Relaxed structures: Ta2Te8ICl

In Ta2Te8ICl, every Te atom was replaced by S or Se. Each began in the structure of Ta2Te8ICl, and the atoms and the lattice relaxed within its symmetry.

Ta2Te8ICl (C2), relaxed in r2SCAN+D3(BJ) (VASP):
{"group": "C2", "cell": {"a": 8.921, "b": 13.367, "c": 6.714, "beta": 111.52}, "sites": [["Cl", "2a", 0, 0.0683, 0], ["I", "2b", 0, 0.9164, 0.5], ["Ta", "2a", 0, 0.5008, 0], ["Ta", "2b", 0, 0.5022, 0.5], ["Te", "4c", 0.0604, 0.3318, 0.28], ["Te", "4c", 0.0723, 0.6686, 0.7875], ["Te", "4c", 0.2418, 0.5853, 0.367], ["Te", "4c", 0.2466, 0.4205, 0.8698]]}

Ta2Se8ICl (P1), held on the lattice of Ta2Te8ICl, relaxed in rev-vdW-DF2 (VASP):
12
Lattice="6.6955 -0.0419 0.0805 -1.5805 7.8442 0.27 -1.7254 -3.6798 6.8851" pbc="T T T"
Cl 0.877 3.407 0.445
Se 0.927 5.947 1.647
Se 5.855 -0.383 2.153
Se 4.25 4.111 2.749
Se 2.507 0.077 2.874
Ta 2.578 5.936 3.794
Ta -0.77 5.963 3.75
Se 0.881 3.967 4.362
Se -0.862 -0.037 4.531
Se -2.467 4.465 5.151
Se 2.462 -1.886 5.608
I 2.517 1.011 6.619
